Relaxed structures: SrCaAuAg

In SrCaAuAg, every Sr atom was replaced by Mg, Ba or La. Each began in the structure of SrCaAuAg, and the atoms and the lattice relaxed within its symmetry.

SrCaAuAg (F-43m), relaxed in LDA (GPAW):
{"group": "F-43m", "cell": {"a": 7.293}, "sites": [["Ag", "4c", 0.25, 0.25, 0.25], ["Au", "4d", 0.25, 0.25, 0.75], ["Ca", "4b", 0, 0, 0.5], ["Sr", "4a", 0, 0, 0]]}

SrCaAuAg (F-43m), relaxed in r2SCAN+SOC (our DFT code):
{"group": "F-43m", "cell": {"a": 7.481}, "sites": [["Ag", "4c", 0.25, 0.25, 0.25], ["Au", "4d", 0.25, 0.25, 0.75], ["Ca", "4b", 0, 0, 0.5], ["Sr", "4a", 0, 0, 0]]}

SrCaAuAg (F-43m), relaxed in MS0 (VASP):
{"group": "F-43m", "cell": {"a": 7.523}, "sites": [["Ag", "4c", 0.25, 0.25, 0.25], ["Au", "4d", 0.25, 0.25, 0.75], ["Ca", "4b", 0, 0, 0.5], ["Sr", "4a", 0, 0, 0]]}

SrCaAuAg (F-43m), relaxed in HISS (our DFT code):
{"group": "F-43m", "cell": {"a": 7.622}, "sites": [["Ag", "4c", 0.25, 0.25, 0.25], ["Au", "4d", 0.25, 0.25, 0.75], ["Ca", "4b", 0, 0, 0.5], ["Sr", "4a", 0, 0, 0]]}

SrCaAuAg (F-43m), relaxed in HSE06 (our DFT code):
{"group": "F-43m", "cell": {"a": 7.6}, "sites": [["Ag", "4c", 0.25, 0.25, 0.25], ["Au", "4d", 0.25, 0.25, 0.75], ["Ca", "4b", 0, 0, 0.5], ["Sr", "4a", 0, 0, 0]]}

MgCaAuAg (F-43m), relaxed in PBEsol (our DFT code):
{"group": "F-43m", "cell": {"a": 6.897}, "sites": [["Ag", "4c", 0.25, 0.25, 0.25], ["Au", "4d", 0.25, 0.25, 0.75], ["Ca", "4b", 0, 0, 0.5], ["Mg", "4a", 0, 0, 0]]}

MgCaAuAg (F-43m), relaxed in LDA (GPAW):
{"group": "F-43m", "cell": {"a": 6.803}, "sites": [["Ag", "4c", 0.25, 0.25, 0.25], ["Au", "4d", 0.25, 0.25, 0.75], ["Ca", "4b", 0, 0, 0.5], ["Mg", "4a", 0, 0, 0]]}

MgCaAuAg (F-43m), relaxed in r2SCAN+SOC (our DFT code):
{"group": "F-43m", "cell": {"a": 6.941}, "sites": [["Ag", "4c", 0.25, 0.25, 0.25], ["Au", "4d", 0.25, 0.25, 0.75], ["Ca", "4b", 0, 0, 0.5], ["Mg", "4a", 0, 0, 0]]}

MgCaAuAg (F-43m), relaxed in MS0 (VASP):
{"group": "F-43m", "cell": {"a": 6.953}, "sites": [["Ag", "4c", 0.25, 0.25, 0.25], ["Au", "4d", 0.25, 0.25, 0.75], ["Ca", "4b", 0, 0, 0.5], ["Mg", "4a", 0, 0, 0]]}

MgCaAuAg (F-43m), relaxed in HISS (our DFT code):
{"group": "F-43m", "cell": {"a": 7.03}, "sites": [["Ag", "4c", 0.25, 0.25, 0.25], ["Au", "4d", 0.25, 0.25, 0.75], ["Ca", "4b", 0, 0, 0.5], ["Mg", "4a", 0, 0, 0]]}

MgCaAuAg (F-43m), relaxed in HSE06 (our DFT code):
{"group": "F-43m", "cell": {"a": 7.02}, "sites": [["Ag", "4c", 0.25, 0.25, 0.25], ["Au", "4d", 0.25, 0.25, 0.75], ["Ca", "4b", 0, 0, 0.5], ["Mg", "4a", 0, 0, 0]]}

BaCaAuAg (F-43m), relaxed in PBEsol (our DFT code):
{"group": "F-43m", "cell": {"a": 7.595}, "sites": [["Ag", "4c", 0.25, 0.25, 0.25], ["Au", "4d", 0.25, 0.25, 0.75], ["Ba", "4a", 0, 0, 0], ["Ca", "4b", 0, 0, 0.5]]}

BaCaAuAg (F-43m), relaxed in LDA (GPAW):
{"group": "F-43m", "cell": {"a": 7.499}, "sites": [["Ag", "4c", 0.25, 0.25, 0.25], ["Au", "4d", 0.25, 0.25, 0.75], ["Ba", "4a", 0, 0, 0], ["Ca", "4b", 0, 0, 0.5]]}

BaCaAuAg (F-43m), relaxed in r2SCAN+SOC (our DFT code):
{"group": "F-43m", "cell": {"a": 7.705}, "sites": [["Ag", "4c", 0.25, 0.25, 0.25], ["Au", "4d", 0.25, 0.25, 0.75], ["Ba", "4a", 0, 0, 0], ["Ca", "4b", 0, 0, 0.5]]}

BaCaAuAg (F-43m), relaxed in MS0 (VASP):
{"group": "F-43m", "cell": {"a": 7.715}, "sites": [["Ag", "4c", 0.25, 0.25, 0.25], ["Au", "4d", 0.25, 0.25, 0.75], ["Ba", "4a", 0, 0, 0], ["Ca", "4b", 0, 0, 0.5]]}

BaCaAuAg (F-43m), relaxed in HISS (our DFT code):
{"group": "F-43m", "cell": {"a": 7.846}, "sites": [["Ag", "4c", 0.25, 0.25, 0.25], ["Au", "4d", 0.25, 0.25, 0.75], ["Ba", "4a", 0, 0, 0], ["Ca", "4b", 0, 0, 0.5]]}

BaCaAuAg (F-43m), relaxed in HSE06 (our DFT code):
{"group": "F-43m", "cell": {"a": 7.818}, "sites": [["Ag", "4c", 0.25, 0.25, 0.25], ["Au", "4d", 0.25, 0.25, 0.75], ["Ba", "4a", 0, 0, 0], ["Ca", "4b", 0, 0, 0.5]]}

LaCaAuAg (F-43m), relaxed in PBEsol (our DFT code):
{"group": "F-43m", "cell": {"a": 7.335}, "sites": [["Ag", "4c", 0.25, 0.25, 0.25], ["Au", "4d", 0.25, 0.25, 0.75], ["Ca", "4b", 0, 0, 0.5], ["La", "4a", 0, 0, 0]]}

LaCaAuAg (F-43m), relaxed in LDA (GPAW):
{"group": "F-43m", "cell": {"a": 7.251}, "sites": [["Ag", "4c", 0.25, 0.25, 0.25], ["Au", "4d", 0.25, 0.25, 0.75], ["Ca", "4b", 0, 0, 0.5], ["La", "4a", 0, 0, 0]]}

LaCaAuAg (F-43m), relaxed in r2SCAN+SOC (our DFT code):
{"group": "F-43m", "cell": {"a": 7.418}, "sites": [["Ag", "4c", 0.25, 0.25, 0.25], ["Au", "4d", 0.25, 0.25, 0.75], ["Ca", "4b", 0, 0, 0.5], ["La", "4a", 0, 0, 0]]}

LaCaAuAg (F-43m), relaxed in MS0 (VASP):
{"group": "F-43m", "cell": {"a": 7.407}, "sites": [["Ag", "4c", 0.25, 0.25, 0.25], ["Au", "4d", 0.25, 0.25, 0.75], ["Ca", "4b", 0, 0, 0.5], ["La", "4a", 0, 0, 0]]}

LaCaAuAg (F-43m), relaxed in HISS (our DFT code):
{"group": "F-43m", "cell": {"a": 7.507}, "sites": [["Ag", "4c", 0.25, 0.25, 0.25], ["Au", "4d", 0.25, 0.25, 0.75], ["Ca", "4b", 0, 0, 0.5], ["La", "4a", 0, 0, 0]]}

LaCaAuAg (F-43m), relaxed in HSE06 (our DFT code):
{"group": "F-43m", "cell": {"a": 7.488}, "sites": [["Ag", "4c", 0.25, 0.25, 0.25], ["Au", "4d", 0.25, 0.25, 0.75], ["Ca", "4b", 0, 0, 0.5], ["La", "4a", 0, 0, 0]]}

LaCaAuAg (F-43m), held on the lattice of SrCaAuAg, relaxed in r2SCAN (our DFT code):
{"group": "F-43m", "cell": {"a": 7.498}, "sites": [["Ag", "4c", 0.25, 0.25, 0.25], ["Au", "4d", 0.25, 0.25, 0.75], ["Ca", "4b", 0, 0, 0.5], ["La", "4a", 0, 0, 0]]}

LaCaAuAg (F-43m), held on the lattice of SrCaAuAg, relaxed in PBEsol (our DFT code):
{"group": "F-43m", "cell": {"a": 7.405}, "sites": [["Ag", "4c", 0.25, 0.25, 0.25], ["Au", "4d", 0.25, 0.25, 0.75], ["Ca", "4b", 0, 0, 0.5], ["La", "4a", 0, 0, 0]]}

LaCaAuAg (F-43m), held on the lattice of SrCaAuAg, relaxed in LDA (GPAW):
{"group": "F-43m", "cell": {"a": 7.293}, "sites": [["Ag", "4c", 0.25, 0.25, 0.25], ["Au", "4d", 0.25, 0.25, 0.75], ["Ca", "4b", 0, 0, 0.5], ["La", "4a", 0, 0, 0]]}

LaCaAuAg (F-43m), held on the lattice of SrCaAuAg, relaxed in r2SCAN+SOC (our DFT code):
{"group": "F-43m", "cell": {"a": 7.481}, "sites": [["Ag", "4c", 0.25, 0.25, 0.25], ["Au", "4d", 0.25, 0.25, 0.75], ["Ca", "4b", 0, 0, 0.5], ["La", "4a", 0, 0, 0]]}

LaCaAuAg (F-43m), held on the lattice of SrCaAuAg, relaxed in MS0 (VASP):
{"group": "F-43m", "cell": {"a": 7.523}, "sites": [["Ag", "4c", 0.25, 0.25, 0.25], ["Au", "4d", 0.25, 0.25, 0.75], ["Ca", "4b", 0, 0, 0.5], ["La", "4a", 0, 0, 0]]}

LaCaAuAg (F-43m), held on the lattice of SrCaAuAg, relaxed in HISS (our DFT code):
{"group": "F-43m", "cell": {"a": 7.622}, "sites": [["Ag", "4c", 0.25, 0.25, 0.25], ["Au", "4d", 0.25, 0.25, 0.75], ["Ca", "4b", 0, 0, 0.5], ["La", "4a", 0, 0, 0]]}

LaCaAuAg (F-43m), held on the lattice of SrCaAuAg, relaxed in HSE06 (our DFT code):
{"group": "F-43m", "cell": {"a": 7.6}, "sites": [["Ag", "4c", 0.25, 0.25, 0.25], ["Au", "4d", 0.25, 0.25, 0.75], ["Ca", "4b", 0, 0, 0.5], ["La", "4a", 0, 0, 0]]}
